Relaxed structures: VW3CN3

In VW3CN3, every V atom was replaced by Ti, Cr, Nb or Ta. Each began in the structure of VW3CN3, and the atoms and the lattice relaxed within its symmetry.

NbW3CN3 (P3m1), held on the lattice of VW3CN3, relaxed in PBEsol (VASP):
{"group": "P3m1", "cell": {"a": 2.842, "c": 11.187}, "sites": [["C", "1a", 0, 0, 0.2559], ["N", "1a", 0, 0, 0.5012], ["N", "1a", 0, 0, 0.7493], ["N", "1a", 0, 0, 0.9939], ["Nb", "1b", "1/3", "2/3", 0.1251], ["W", "1b", "1/3", "2/3", 0.3758], ["W", "1b", "1/3", "2/3", 0.6256], ["W", "1b", "1/3", "2/3", 0.8731]]}
